Relaxed structures: U2RhC2

In U2RhC2, every Rh atom was replaced by Pd, Ir or Pt. Each began in the structure of U2RhC2, and the atoms and the lattice relaxed within its symmetry.

U2RhC2 (I4/mmm), spin-polarized, relaxed in LDA:
{"group": "I4/mmm", "cell": {"a": 3.401, "c": 12.204}, "sites": [["C", "4e", 0, 0, 0.1718], ["Rh", "2a", 0, 0, 0], ["U", "4e", 0, 0, 0.3559]]}

U2PdC2 (I4/mmm), spin-polarized, relaxed in LDA:
{"group": "I4/mmm", "cell": {"a": 3.431, "c": 12.447}, "sites": [["C", "4e", 0, 0, 0.1685], ["Pd", "2a", 0, 0, 0], ["U", "4e", 0, 0, 0.3516]]}

U2PdC2 (I4/mmm), spin-polarized, relaxed in r2SCAN (doubtful):
{"group": "I4/mmm", "cell": {"a": 3.534, "c": 12.755}, "sites": [["C", "4e", 0, 0, 0.1678], ["Pd", "2a", 0, 0, 0], ["U", "4e", 0, 0, 0.3499]]}

U2PdC2 (I4/mmm), spin-polarized, relaxed in HSE06 (doubtful):
{"group": "I4/mmm", "cell": {"a": 3.571, "c": 12.835}, "sites": [["C", "4e", 0, 0, 0.1668], ["Pd", "2a", 0, 0, 0], ["U", "4e", 0, 0, 0.3487]]}

U2PdC2 (I4/mmm), spin-polarized, relaxed in HISS (doubtful):
{"group": "I4/mmm", "cell": {"a": 3.598, "c": 12.868}, "sites": [["C", "4e", 0, 0, 0.1664], ["Pd", "2a", 0, 0, 0], ["U", "4e", 0, 0, 0.3478]]}

U2IrC2 (I4/mmm), spin-polarized, relaxed in LDA:
{"group": "I4/mmm", "cell": {"a": 3.421, "c": 12.2}, "sites": [["C", "4e", 0, 0, 0.1712], ["Ir", "2a", 0, 0, 0], ["U", "4e", 0, 0, 0.3553]]}

U2IrC2 (I4/mmm), spin-polarized, relaxed in r2SCAN (doubtful):
{"group": "I4/mmm", "cell": {"a": 3.495, "c": 12.511}, "sites": [["C", "4e", 0, 0, 0.1697], ["Ir", "2a", 0, 0, 0], ["U", "4e", 0, 0, 0.3543]]}

U2PtC2 (I4/mmm), spin-polarized, relaxed in HSE06 (doubtful):
{"group": "I4/mmm", "cell": {"a": 3.582, "c": 12.681}, "sites": [["C", "4e", 0, 0, 0.1661], ["Pt", "2a", 0, 0, 0], ["U", "4e", 0, 0, 0.3495]]}

U2PtC2 (I4/mmm), spin-polarized, relaxed in HISS (doubtful):
{"group": "I4/mmm", "cell": {"a": 3.609, "c": 12.699}, "sites": [["C", "4e", 0, 0, 0.1655], ["Pt", "2a", 0, 0, 0], ["U", "4e", 0, 0, 0.3489]]}
